TiFeP (Pnma)

The starting structure is Materials Project mp-1101870.

Method
VASP relaxed the atoms and the lattice in PBE, with PBE PAW potentials (P, Ti_pv, Fe_pv), a 520 eV cutoff, Gaussian smearing of 0.1 eV and 5×7×4 k-points along the computed cell's own vectors. The spins are collinear and spin–orbit coupling is left out, so no moment has an orbital part. An atom's moment is the part within a sphere round it, so the atoms' moments needn't add up to the cell's.

Computing times, on virtual CPUs of a shared Intel Xeon server
Method | k-points | Work | Runs | Total CPU time
PBE (VASP) | 5×7×4 | 1 cell of 12 atoms, relaxed | 6 | 2.9 h
A total includes any relaxation, mostly from another method's geometry, and further runs for band edges, spin states, other properties or references, whose cells and meshes can differ.

The PBE formation energy is against the pure elements, each relaxed by the same method, and has no fitted corrections. In a test on known compounds, such values lay typically 0.05 eV per atom from measured enthalpies, and over 0.18 in one case of ten. It doesn't show whether the crystal is stable against other compounds.

Structure
The crystal is orthorhombic (Pnma). Its 12-atom cell in JSON:
{"lattice_angstrom": [[5.9958, 0.0, 0.0], [0.0, 3.615, 0.0], [0.0, 0.0, 6.7917]], "species": ["P", "P", "P", "P", "Ti", "Ti", "Ti", "Ti", "Fe", "Fe", "Fe", "Fe"], "fractional": [[0.7758, 0.25, 0.8794], [0.2758, 0.25, 0.6206], [0.2242, 0.75, 0.1206], [0.7242, 0.75, 0.3794], [0.0207, 0.25, 0.3181], [0.5207, 0.25, 0.1819], [0.9793, 0.75, 0.6819], [0.4793, 0.75, 0.8181], [0.1487, 0.25, 0.9388], [0.6487, 0.25, 0.5612], [0.8513, 0.75, 0.0612], [0.3513, 0.75, 0.4388]]}

Spin moments in μB, in the same order of atoms:
PBE: 0.00 0.00 0.00 0.00 0.00 0.00 0.00 0.00 0.00 0.00 0.00 0.00

Results
Property | Method and value
Net spin moment of the 12-atom cell | PBE gives 0.00 μB
Formation energy | PBE gives −1.077 eV/atom
Volume | PBE gives 12.27 Å³ per atom

In PBE the state given has no atom with a moment of 0.1 μB or more, and no gap or one of under 0.1 eV. Its spins started with sizes of 3 μB on Fe. The crystal was first relaxed from a start with parallel spins, and two other patterns of signs were then tried at that geometry. Both ended with much the same moments as the first. An order that wasn't tried may lie lower. The relaxation kept the symmetry of the atoms and their starting spins. Any distortions of under 0.02 Å were then averaged out.